Relaxed structures: TiCoCuAl

Films of TiCoCuAl with (110) faces were cut to different thicknesses. Each has the bulk's composition, and bare surfaces. Indices refer to the conventional cell of the ordered crystal (Pmm2). The in-plane lattice was held at the bulk's, and all atoms relaxed.

The (110) surface of TiCoCuAl (Pmm2), 4.4 Å film, relaxed in r2SCAN (VASP):
8
Lattice="5.0604 0 0 0 4.6847 0 0 0 15.1796" pbc="T T F"
Al 2.724 3.327 6.243
Ti 1.239 1.008 6.451
Cu 0.082 3.298 6.556
Co 3.545 0.99 6.721
Co 3.545 3.877 8.459
Cu 0.082 1.568 8.624
Ti 1.239 3.858 8.728
Al 2.724 1.539 8.937

The (110) surface of TiCoCuAl (Pmm2), 4.4 Å film, relaxed in PBEsol (GPAW):
8
Lattice="5.0342 0 0 0 4.6739 0 0 0 15.1796" pbc="T T F"
Al 2.699 3.297 6.246
Ti 1.222 0.98 6.463
Cu 0.08 3.265 6.552
Co 3.55 0.969 6.722
Co 3.55 3.886 8.457
Cu 0.08 1.59 8.628
Ti 1.222 3.875 8.717
Al 2.699 1.558 8.934

The (110) surface of TiCoCuAl (Pmm2), 6.5 Å film, relaxed in r2SCAN (VASP):
12
Lattice="5.0604 0 0 0 4.6847 0 0 0 17.3593" pbc="T T F"
Ti 1.18 0.843 6.393
Al 2.741 3.153 6.359
Cu 0.056 3.143 6.588
Co 3.564 0.778 6.71
Cu 0.039 1.683 8.68
Al 2.67 1.683 8.68
Ti 1.242 4.025 8.68
Co 3.738 4.025 8.68
Co 3.564 2.588 10.65
Cu 0.056 0.222 10.771
Al 2.741 0.212 11.001
Ti 1.18 2.522 10.966

The (110) surface of TiCoCuAl (Pmm2), 6.5 Å film, relaxed in PBEsol (GPAW):
12
Lattice="5.0342 0 0 0 4.6739 0 0 0 17.3593" pbc="T T F"
Al 2.713 3.15 6.34
Ti 1.155 0.84 6.411
Cu 0.053 3.142 6.587
Co 3.585 0.781 6.708
Cu 0.046 1.679 8.68
Al 2.655 1.679 8.68
Ti 1.234 4.016 8.68
Co 3.707 4.016 8.68
Co 3.585 2.576 10.652
Cu 0.053 0.215 10.772
Ti 1.155 2.517 10.948
Al 2.713 0.208 11.019

The (110) surface of TiCoCuAl (Pmm2), 8.7 Å film, relaxed in r2SCAN (VASP):
16
Lattice="5.0604 0 0 0 4.6847 0 0 0 19.5389" pbc="T T F"
Ti 1.17 0.901 6.359
Al 2.736 3.198 6.355
Cu 0.048 3.195 6.555
Co 3.594 0.809 6.713
Ti 1.216 4.052 8.633
Cu 0.039 1.686 8.682
Al 2.702 1.712 8.685
Co 3.675 4.003 8.701
Co 3.675 2.546 10.838
Cu 0.039 0.178 10.857
Al 2.702 0.152 10.853
Ti 1.216 2.497 10.906
Co 3.594 1.055 12.826
Cu 0.048 3.354 12.984
Ti 1.17 0.964 13.18
Al 2.736 3.351 13.184

The (110) surface of TiCoCuAl (Pmm2), 8.7 Å film, relaxed in PBEsol (GPAW):
16
Lattice="5.0342 0 0 0 4.6739 0 0 0 19.5389" pbc="T T F"
Al 2.705 3.184 6.336
Ti 1.141 0.886 6.38
Cu 0.044 3.182 6.563
Co 3.608 0.799 6.713
Ti 1.211 4.038 8.64
Cu 0.046 1.679 8.687
Al 2.683 1.706 8.68
Co 3.663 3.994 8.703
Co 3.663 2.54 10.836
Cu 0.046 0.181 10.852
Al 2.683 0.154 10.859
Ti 1.211 2.496 10.899
Co 3.608 1.061 12.826
Cu 0.044 3.352 12.975
Ti 1.141 0.974 13.158
Al 2.705 3.35 13.203
